Relaxed structures: Na3LiI4

In Na3LiI4, one Na atom in 12 (site 2 of 2) was replaced by Zn, Cd or Pb. All runs used one cell of 32 atoms, in which the atoms and the lattice relaxed.

Na3LiI4 (Cmmm), relaxed in HSE06:
{"group": "Cmmm", "cell": {"a": 9.029, "b": 12.74, "c": 4.498}, "sites": [["I", "4h", 0.2377, 0.5, 0.5], ["I", "4i", 0, 0.257, 0], ["Li", "2b", 0, 0.5, 0], ["Na", "2a", 0, 0, 0], ["Na", "4f", 0.25, 0.25, 0.5]]}

Na3LiI4 (Cmmm), relaxed in r2SCANh:
{"group": "Cmmm", "cell": {"a": 8.997, "b": 12.7, "c": 4.484}, "sites": [["I", "4h", 0.239, 0.5, 0.5], ["I", "4i", 0, 0.256, 0], ["Li", "2b", 0, 0.5, 0], ["Na", "2a", 0, 0, 0], ["Na", "4f", 0.25, 0.25, 0.5]]}

Zn substituting for Na (site 2 of 2) in Na3LiI4 (Cmmm), 1 in 12, spin-polarized, relaxed in HSE06:
{"group": "C2/m", "cell": {"a": 15.588, "b": 17.967, "c": 9.016, "beta": 125.33}, "sites": [["I", "4i", 0.2473, 0, 0.7344], ["I", "4i", 0.25, 0.5, 0.7379], ["I", "8j", 0.0071, 0.3749, 0.2566], ["I", "8j", 0.0073, 0.1236, 0.26], ["I", "8j", 0.2497, 0.2495, 0.2619], ["Li", "8j", 0.2494, 0.1246, 0.4994], ["Na", "2a", 0, 0, 0], ["Na", "2b", 0, 0.5, 0], ["Na", "2d", 0, 0.5, 0.5], ["Na", "4g", 0, 0.2494, 0], ["Na", "4h", 0, 0.25, 0.5], ["Na", "8j", 0.2496, 0.1248, 0.9988], ["Zn", "2c", 0, 0, 0.5]]}

Zn substituting for Na (site 2 of 2) in Na3LiI4 (Cmmm), 1 in 12, spin-polarized, relaxed in PBEsol:
{"group": "C2/m", "cell": {"a": 15.352, "b": 17.687, "c": 8.892, "beta": 125.28}, "sites": [["I", "4i", 0.245, 0, 0.7312], ["I", "4i", 0.2499, 0.5, 0.7363], ["I", "8j", 0.0075, 0.1222, 0.2631], ["I", "8j", 0.0078, 0.3747, 0.2567], ["I", "8j", 0.2496, 0.2492, 0.2634], ["Li", "8j", 0.2494, 0.1245, 0.5002], ["Na", "2a", 0, 0, 0], ["Na", "2b", 0, 0.5, 0], ["Na", "2d", 0, 0.5, 0.5], ["Na", "4g", 0, 0.2479, 0], ["Na", "4h", 0, 0.2501, 0.5], ["Na", "8j", 0.2499, 0.1248, 0.9988], ["Zn", "2c", 0, 0, 0.5]]}

Zn substituting for Na (site 2 of 2) in Na3LiI4 (Cmmm), 1 in 12, spin-polarized, relaxed in r2SCAN:
{"group": "C2/m", "cell": {"a": 15.551, "b": 17.928, "c": 8.994, "beta": 125.3}, "sites": [["I", "4i", 0.2468, 0, 0.7356], ["I", "4i", 0.25, 0.5, 0.7391], ["I", "8j", 0.006, 0.3749, 0.2554], ["I", "8j", 0.006, 0.1234, 0.2592], ["I", "8j", 0.2497, 0.2495, 0.2606], ["Li", "8j", 0.2494, 0.1246, 0.4997], ["Na", "2a", 0, 0, 0], ["Na", "2b", 0, 0.5, 0], ["Na", "2d", 0, 0.5, 0.5], ["Na", "4g", 0, 0.2492, 0], ["Na", "4h", 0, 0.2499, 0.5], ["Na", "8j", 0.2496, 0.1248, 0.9989], ["Zn", "2c", 0, 0, 0.5]]}

Zn substituting for Na (site 2 of 2) in Na3LiI4 (Cmmm), 1 in 12, spin-polarized, relaxed in r2SCANh:
{"group": "C2/m", "cell": {"a": 15.534, "b": 17.909, "c": 8.983, "beta": 125.3}, "sites": [["I", "4i", 0.2471, 0, 0.7357], ["I", "4i", 0.25, 0.5, 0.7392], ["I", "8j", 0.006, 0.3749, 0.2556], ["I", "8j", 0.0061, 0.1235, 0.259], ["I", "8j", 0.2497, 0.2496, 0.2607], ["Li", "8j", 0.2494, 0.1246, 0.4997], ["Na", "2a", 0, 0, 0], ["Na", "2b", 0, 0.5, 0], ["Na", "2d", 0, 0.5, 0.5], ["Na", "4g", 0, 0.2493, 0], ["Na", "4h", 0, 0.2499, 0.5], ["Na", "8j", 0.2497, 0.1248, 0.9989], ["Zn", "2c", 0, 0, 0.5]]}

Cd substituting for Na (site 2 of 2) in Na3LiI4 (Cmmm), 1 in 12, spin-polarized, relaxed in HSE06:
{"group": "C2/m", "cell": {"a": 15.64, "b": 18.053, "c": 9.057, "beta": 125.22}, "sites": [["Cd", "2b", 0, 0.5, 0], ["I", "4i", 0.2462, 0, 0.7329], ["I", "4i", 0.2496, 0.5, 0.7384], ["I", "8j", 0.007, 0.1247, 0.2555], ["I", "8j", 0.008, 0.3726, 0.2627], ["I", "8j", 0.2495, 0.2507, 0.2615], ["Li", "8j", 0.249, 0.1262, 0.4971], ["Na", "2a", 0, 0, 0], ["Na", "2c", 0, 0, 0.5], ["Na", "2d", 0, 0.5, 0.5], ["Na", "4g", 0, 0.2503, 0], ["Na", "4h", 0, 0.2468, 0.5], ["Na", "8j", 0.2494, 0.3751, 0.999]]}

Cd substituting for Na (site 2 of 2) in Na3LiI4 (Cmmm), 1 in 12, spin-polarized, relaxed in PBEsol:
{"group": "C2/m", "cell": {"a": 15.425, "b": 17.773, "c": 8.932, "beta": 125.24}, "sites": [["Cd", "2b", 0, 0.5, 0], ["I", "4i", 0.2476, 0, 0.7325], ["I", "4i", 0.2498, 0.5, 0.7368], ["I", "8j", 0.0073, 0.1248, 0.2559], ["I", "8j", 0.0085, 0.3736, 0.2618], ["I", "8j", 0.2496, 0.2505, 0.2631], ["Li", "8j", 0.2492, 0.1256, 0.4976], ["Na", "2a", 0, 0, 0], ["Na", "2c", 0, 0, 0.5], ["Na", "2d", 0, 0.5, 0.5], ["Na", "4g", 0, 0.2504, 0], ["Na", "4h", 0, 0.2474, 0.5], ["Na", "8j", 0.2492, 0.3751, 0.9993]]}

Cd substituting for Na (site 2 of 2) in Na3LiI4 (Cmmm), 1 in 12, spin-polarized, relaxed in r2SCAN:
{"group": "C2/m", "cell": {"a": 15.608, "b": 18.013, "c": 9.034, "beta": 125.22}, "sites": [["Cd", "2b", 0, 0.5, 0], ["I", "4i", 0.2463, 0, 0.7344], ["I", "4i", 0.2496, 0.5, 0.7394], ["I", "8j", 0.0058, 0.1247, 0.2543], ["I", "8j", 0.0067, 0.3727, 0.2613], ["I", "8j", 0.2495, 0.2507, 0.2602], ["Li", "8j", 0.2493, 0.1259, 0.4976], ["Na", "2a", 0, 0, 0], ["Na", "2c", 0, 0, 0.5], ["Na", "2d", 0, 0.5, 0.5], ["Na", "4g", 0, 0.2503, 0], ["Na", "4h", 0, 0.2468, 0.5], ["Na", "8j", 0.2494, 0.3751, 0.9991]]}

Pb substituting for Na (site 2 of 2) in Na3LiI4 (Cmmm), 1 in 12, spin-polarized, relaxed in HSE06:
{"group": "C2/m", "cell": {"a": 15.713, "b": 17.962, "c": 9.03, "beta": 123.01}, "sites": [["I", "4i", 0.225, 0, 0.6876], ["I", "4i", 0.2494, 0.5, 0.7516], ["I", "8j", 0.0018, 0.1267, 0.2469], ["I", "8j", 0.0143, 0.3729, 0.2687], ["I", "8j", 0.2491, 0.2501, 0.7375], ["Li", "8j", 0.234, 0.1253, 0.4811], ["Na", "2a", 0, 0, 0], ["Na", "2c", 0, 0, 0.5], ["Na", "2d", 0, 0.5, 0.5], ["Na", "4g", 0, 0.2506, 0], ["Na", "4h", 0, 0.2457, 0.5], ["Na", "8j", 0.2466, 0.3773, 0.0069], ["Pb", "2b", 0, 0.5, 0]]}

Pb substituting for Na (site 2 of 2) in Na3LiI4 (Cmmm), 1 in 12, spin-polarized, relaxed in PBEsol:
{"group": "C2/m", "cell": {"a": 15.344, "b": 17.771, "c": 8.908, "beta": 122.92}, "sites": [["I", "4i", 0.229, 0, 0.6889], ["I", "4i", 0.2488, 0.5, 0.7503], ["I", "8j", 0.002, 0.1261, 0.2475], ["I", "8j", 0.0209, 0.3725, 0.2744], ["I", "8j", 0.2488, 0.2511, 0.739], ["Li", "8j", 0.2378, 0.126, 0.481], ["Na", "2a", 0, 0, 0], ["Na", "2c", 0, 0, 0.5], ["Na", "2d", 0, 0.5, 0.5], ["Na", "4g", 0, 0.2496, 0], ["Na", "4h", 0, 0.2451, 0.5], ["Na", "8j", 0.2437, 0.3786, 0.0066], ["Pb", "2b", 0, 0.5, 0]]}

Pb substituting for Na (site 2 of 2) in Na3LiI4 (Cmmm), 1 in 12, spin-polarized, relaxed in r2SCAN:
{"group": "C2/m", "cell": {"a": 15.648, "b": 17.956, "c": 9.008, "beta": 123.01}, "sites": [["I", "4i", 0.2253, 0, 0.6903], ["I", "4i", 0.2489, 0.5, 0.7514], ["I", "8j", 0.0008, 0.1263, 0.2461], ["I", "8j", 0.0144, 0.3722, 0.2694], ["I", "8j", 0.2492, 0.2503, 0.7398], ["Li", "8j", 0.2357, 0.1254, 0.4816], ["Na", "2a", 0, 0, 0], ["Na", "2c", 0, 0, 0.5], ["Na", "2d", 0, 0.5, 0.5], ["Na", "4g", 0, 0.2501, 0], ["Na", "4h", 0, 0.2452, 0.5], ["Na", "8j", 0.2462, 0.3776, 0.007], ["Pb", "2b", 0, 0.5, 0]]}

Pb substituting for Na (site 2 of 2) in Na3LiI4 (Cmmm), 1 in 12, spin-polarized, relaxed in r2SCANh:
{"group": "C2/m", "cell": {"a": 15.653, "b": 17.92, "c": 9.0, "beta": 123.02}, "sites": [["I", "4i", 0.2248, 0, 0.6906], ["I", "4i", 0.2493, 0.5, 0.7504], ["I", "8j", 0.0007, 0.1264, 0.2463], ["I", "8j", 0.0127, 0.3722, 0.2679], ["I", "8j", 0.2493, 0.2502, 0.7391], ["Li", "8j", 0.2338, 0.1252, 0.4801], ["Na", "2a", 0, 0, 0], ["Na", "2c", 0, 0, 0.5], ["Na", "2d", 0, 0.5, 0.5], ["Na", "4g", 0, 0.2503, 0], ["Na", "4h", 0, 0.2455, 0.5], ["Na", "8j", 0.246, 0.3774, 0.0061], ["Pb", "2b", 0, 0.5, 0]]}
